Relaxed structures: LuTaO4

The crystal structure of LuTaO4 was changed from P-4m2 to C2/c or P2/c. The composition was held, and the atoms and the lattice relaxed within each structure's symmetry.

LuTaO4 (C2/c), relaxed in PBE (VASP):
{"group": "C2/c", "cell": {"a": 6.939, "b": 10.882, "c": 5.05, "beta": 131.06}, "sites": [["Lu", "4e", 0, 0.3684, 0.25], ["O", "8f", 0.1619, 0.2112, 0.6595], ["O", "8f", 0.2482, 0.0317, 0.2205], ["Ta", "4e", 0, 0.1029, 0.75]]}
